Computed properties of TlMgBiI6 (P312)

TlMgBiI6 was modelled from KMgBiI6 (P312) by replacing K by Tl.

PBEsol: plane-wave DFT (VASP), gave the structure
HSE06: hybrid DFT (VASP), relaxed for itself

Computing times, on virtual CPUs of a shared Intel Xeon server
Method | k-points | One run
PBEsol (VASP) | 4×4×3 | 1.8 min on 1 CPU
r2SCAN (VASP) | 4×4×3 | 3.7 min on 1 CPU
TASK (VASP) | 4×4×3 | 3 min on 1 CPU
ωB97X (VASP) | 2×2×2 | 2 min on 16 CPUs
HSE06 (VASP) | 2×2×2 | 1.8 min on 8 CPUs
One run is the wall time to compute the 9-atom cell from scratch, at fixed geometry with those k-points, plus any analysis of its bands, orbitals and charges, which differs between methods. Semilocal runs correct the energies, forces and stresses of ωB97X (VASP) and HSE06 (VASP) for a coarse k-mesh, and a single run's time leaves them out.

Spin-orbit coupling is left out of the properties listed below, though the crystal holds Bi, I and Tl. The formation energy's elemental references include the I2 molecule. The HSE06 k-mesh is coarse, which can put its gap about 0.05 eV off.

Property | PBEsol | HSE06
Band gap (eV) | 2.33 | 3.25
Formation energy (eV/atom) | −0.870 | −0.861
Volume per atom (Å³) | 41.68 | 44.69
Bulk modulus (GPa) | 15 | n/a

In PBEsol the gap is indirect; the valence edge is mainly I p and Tl s; the conduction edge is mainly Bi p and I p. ωB97X typically makes a semiconductor's gap 4.2 eV too wide. The hybrid ωB97X in the program VASP disagrees on the band gap, giving 7.08 eV. Local-orbital optB88-vdW in the program SIESTA disagrees on the formation energy, giving −1.226 eV/atom.

At 0 K, PBEsol finds a vibration that is very soft or unstable, though PBEsol in the program GPAW finds no imaginary vibration at the zone centre.

The crystal is trigonal (P312). Its primitive cell in JSON:
{"lattice_angstrom": [[-3.821, -6.6182, 0.0], [7.642, 0.0, 0.0], [0.0, 0.0, 7.4176]], "species": ["Mg", "Tl", "I", "I", "I", "I", "I", "I", "Bi"], "fractional": [[0.6667, 0.3333, 0.5], [0.0, 0.0, 0.0], [0.3733, 0.0164, 0.2661], [0.9836, 0.3569, 0.2661], [0.6431, 0.6267, 0.2661], [0.9836, 0.6267, 0.7339], [0.6431, 0.0164, 0.7339], [0.3733, 0.3569, 0.7339], [0.3333, 0.6667, 0.5]]}